Computed properties of HfVO4 (P-4m2)

HfVO4 was modelled from HfTiO4 (P-4m2; itself made from HfO2 by substitution) by replacing Ti by V.

How was it computed?
PBE: plane-wave DFT (VASP), gave the structure
PET-OMat-S: machine-learned potential, relaxed for itself

Computing times, on virtual CPUs of a shared server
Method | k-points | One run
PBE (VASP) | 10×10×7 | 3.1 min on 1 CPU
LAK (VASP) | 10×10×7 | 5.7 min on 2 CPUs
PET-OMat-S | n/a | under 1 s on 1 CPU
One run is the wall time to compute the 6-atom cell from scratch, at fixed geometry with those k-points, plus any analysis of its bands, orbitals and charges, which differs between methods.

A machine-learned potential finds that this structure, once disturbed, distorts and gains at least 51 meV per atom. PBE often misses the gap of magnetic compounds like this one. Bulk HfVO4 was computed with parallel spins. At its relaxed geometry under PBE, the lower of two antiparallel starts ends within 15 meV per magnetic atom, so the true order is left open.

What does the calculation predict?
Property | PBE | PET-OMat-S
Formation energy (eV/atom) | −2.756 | n/a
Spin moment per atom (μB) | 0.17 | n/a
Volume per atom (Å³) | 10.41 | 10.49

It has no band gap in PBE.

What is known of its stability?
At 0 K, PET-OMat-S finds it unstable, with imaginary vibration at the zone centre (down to 72i cm⁻¹).

Where are the atoms?
data_HfVO4
_symmetry_space_group_name_H-M 'P-4m2'
_symmetry_Int_Tables_number 115
_cell_length_a 3.476
_cell_length_b 3.476
_cell_length_c 5.17
_cell_angle_alpha 90
_cell_angle_beta 90
_cell_angle_gamma 90
loop_
_atom_site_label
_atom_site_fract_x
_atom_site_fract_y
_atom_site_fract_z
O1 0.5 0 0.328
O2 0 0.5 0.1953
V1 0.5 0.5 0.5
Hf1 0 0 0

Hf has 8 O at 2.01 to 2.43 Å; V has 8 O at 1.95 to 2.35 Å.